Relaxed structures: HfOS

Biaxial strain was applied to HfOS in the (001) plane. Positive strain is tensile. Indices refer to the conventional cell of the ordered crystal (P213). The atoms and the rest of the lattice relaxed, so that the only stress is the imposed one.

HfOS (P213), -0.75% biaxial strain in the (001) plane, relaxed in PBEsol (VASP):
{"group": "P2_12_12_1", "cell": {"a": 5.587, "b": 5.587, "c": 5.672}, "sites": [["Hf", "4a", 0.0717, 0.5683, 0.9297], ["O", "4a", 0.1547, 0.3432, 0.6554], ["S", "4a", 0.1655, 0.1666, 0.1678]]}

HfOS (P213), +0.75% biaxial strain in the (001) plane, relaxed in PBEsol (VASP):
{"group": "P2_12_12_1", "cell": {"a": 5.588, "b": 5.672, "c": 5.672}, "sites": [["Hf", "4a", 0.0703, 0.569, 0.9278], ["O", "4a", 0.1555, 0.3438, 0.6541], ["S", "4a", 0.1666, 0.1688, 0.1676]]}

HfOS (P213), +1.5% biaxial strain in the (001) plane, relaxed in PBEsol (VASP):
{"group": "P2_12_12_1", "cell": {"a": 5.548, "b": 5.714, "c": 5.714}, "sites": [["Hf", "4a", 0.0705, 0.5679, 0.926], ["O", "4a", 0.1553, 0.3434, 0.6526], ["S", "4a", 0.166, 0.1704, 0.1679]]}

HfOS (P213), +1.5% biaxial strain in the (001) plane, other dimensions held, relaxed in PBEsol (VASP):
{"group": "P2_12_12_1", "cell": {"a": 5.629, "b": 5.714, "c": 5.714}, "sites": [["Hf", "4a", 0.0708, 0.5697, 0.9272], ["O", "4a", 0.155, 0.3446, 0.6535], ["S", "4a", 0.1683, 0.1703, 0.1691]]}
